Relaxed structures: NbCo2

In NbCo2, one Nb atom in 8 was replaced by Mg, Cd or Sb. All runs used one cell of 24 atoms, in which the atoms and the lattice relaxed.

Mg substituting for Nb in NbCo2 (Fd-3m), 1 in 8, spin-polarized, relaxed in r2SCAN:
{"group": "P-43m", "cell": {"a": 6.776}, "sites": [["Co", "4e", 0.3753, 0.3753, 0.3753], ["Co", "12i", 0.1239, 0.1239, 0.3734], ["Mg", "1a", 0, 0, 0], ["Nb", "3c", 0, 0.5, 0.5], ["Nb", "4e", 0.2504, 0.2504, 0.7496]]}

Mg substituting for Nb in NbCo2 (Fd-3m), 1 in 8, spin-polarized, relaxed in PBEsol:
{"group": "P-43m", "cell": {"a": 6.644}, "sites": [["Co", "4e", 0.3754, 0.3754, 0.3754], ["Co", "12i", 0.1272, 0.1272, 0.3774], ["Mg", "1a", 0, 0, 0], ["Nb", "3c", 0, 0.5, 0.5], ["Nb", "4e", 0.247, 0.247, 0.753]]}

Cd substituting for Nb in NbCo2 (Fd-3m), 1 in 8, spin-polarized, relaxed in r2SCAN:
{"group": "P-43m", "cell": {"a": 6.791}, "sites": [["Cd", "1a", 0, 0, 0], ["Co", "4e", 0.3756, 0.3756, 0.3756], ["Co", "12i", 0.1243, 0.1243, 0.3747], ["Nb", "3c", 0, 0.5, 0.5], ["Nb", "4e", 0.2495, 0.2495, 0.7505]]}

Cd substituting for Nb in NbCo2 (Fd-3m), 1 in 8, spin-polarized, relaxed in PBEsol:
{"group": "P-43m", "cell": {"a": 6.654}, "sites": [["Cd", "1a", 0, 0, 0], ["Co", "4e", 0.3759, 0.3759, 0.3759], ["Co", "12i", 0.1286, 0.1286, 0.3795], ["Nb", "3c", 0, 0.5, 0.5], ["Nb", "4e", 0.2472, 0.2472, 0.7528]]}

Sb substituting for Nb in NbCo2 (Fd-3m), 1 in 8, relaxed in r2SCAN:
{"group": "P-43m", "cell": {"a": 6.687}, "sites": [["Co", "4e", 0.3761, 0.3761, 0.3761], ["Co", "12i", 0.1284, 0.1284, 0.3792], ["Nb", "3c", 0, 0.5, 0.5], ["Nb", "4e", 0.251, 0.251, 0.749], ["Sb", "1a", 0, 0, 0]]}

Sb substituting for Nb in NbCo2 (Fd-3m), 1 in 8, relaxed in PBEsol:
{"group": "P-43m", "cell": {"a": 6.66}, "sites": [["Co", "4e", 0.3761, 0.3761, 0.3761], ["Co", "12i", 0.1284, 0.1284, 0.3793], ["Nb", "3c", 0, 0.5, 0.5], ["Nb", "4e", 0.2512, 0.2512, 0.7488], ["Sb", "1a", 0, 0, 0]]}
